Relaxed structures: Al

Hydrostatic pressure was applied to Al. The atoms and the lattice relaxed at each pressure.

Al (Fm-3m), relaxed in AM05 (VASP):
{"group": "Fm-3m", "cell": {"a": 4.007}, "sites": [["Al", "4a", 0, 0, 0]]}

Al (Fm-3m), at 4 GPa, relaxed in PBEsol (Quantum ESPRESSO):
{"group": "Fm-3m", "cell": {"a": 3.955}, "sites": [["Al", "4a", 0, 0, 0]]}

Al (Fm-3m), at 4 GPa, relaxed in AM05 (VASP):
{"group": "Fm-3m", "cell": {"a": 3.951}, "sites": [["Al", "4a", 0, 0, 0]]}

Al (Fm-3m), at 8 GPa, relaxed in PBEsol (Quantum ESPRESSO):
{"group": "Fm-3m", "cell": {"a": 3.907}, "sites": [["Al", "4a", 0, 0, 0]]}

Al (Fm-3m), at 8 GPa, relaxed in AM05 (VASP):
{"group": "Fm-3m", "cell": {"a": 3.905}, "sites": [["Al", "4a", 0, 0, 0]]}

Al (Fm-3m), at 16 GPa, relaxed in PBEsol (Quantum ESPRESSO):
{"group": "Fm-3m", "cell": {"a": 3.829}, "sites": [["Al", "4a", 0, 0, 0]]}

Al (Fm-3m), at 16 GPa, relaxed in AM05 (VASP):
{"group": "Fm-3m", "cell": {"a": 3.829}, "sites": [["Al", "4a", 0, 0, 0]]}
